Monoclinic NaScSb2As2 from first principles

This crystal was built from NaScSb4 (Pm; itself made from CaSb2 by substitution) by making a 1 + 1 superlattice of Sb and As (010) planes (on the ordered crystal's own axes).

How was it computed?
Structure relaxed by PBE in the program VASP. Relaxed separately: the machine-learned potential PET-OMat-S.

Computing times, on virtual CPUs of a shared server
Method | k-points | One run
PBE (VASP) | 9×9×5 | 3.8 min on 1 CPU
SCAN (VASP) | 9×9×5 | 7.5 min on 2 CPUs
PET-OMat-S | n/a | under 1 s on 1 CPU
One run is the wall time to compute the 6-atom cell from scratch, at fixed geometry with those k-points, plus any analysis of its bands, orbitals and charges, which differs between methods.

The density of states is a broadened average over interpolated bands, and can be 20% or more from the value at the Fermi level itself.

What does the calculation predict?
Formation energy (eV/atom): PBE gives −0.409, PET-OMat-S gives −0.417
Volume per atom (Å³): PBE gives 24.83, PET-OMat-S gives 24.72
Bulk modulus (GPa): PET-OMat-S gives 34
Density of states within 0.4 eV of E_F (states/eV per atom): PBE gives 0.30

It has no band gap in PBE, and the states at the Fermi level are mainly Sc d, As p and Sb p.

What is known of its stability?
At 0 K, PET-OMat-S finds no imaginary vibration in a supercell of 24 atoms.

Where are the atoms?
data_NaScSb2As2
_symmetry_space_group_name_H-M 'Pm'
_symmetry_Int_Tables_number 6
_cell_length_a 4.24
_cell_length_b 4.097
_cell_length_c 8.772
_cell_angle_alpha 90
_cell_angle_beta 102.11
_cell_angle_gamma 90
loop_
_atom_site_label
_atom_site_fract_x
_atom_site_fract_y
_atom_site_fract_z
Na1 0.0922 0.5 0.7088
Sc1 0.9079 0 0.2914
As1 0.3068 0 0.0571
Sb1 0.7211 0.5 0.0061
As2 0.5336 0 0.5731
Sb2 0.4383 0.5 0.3635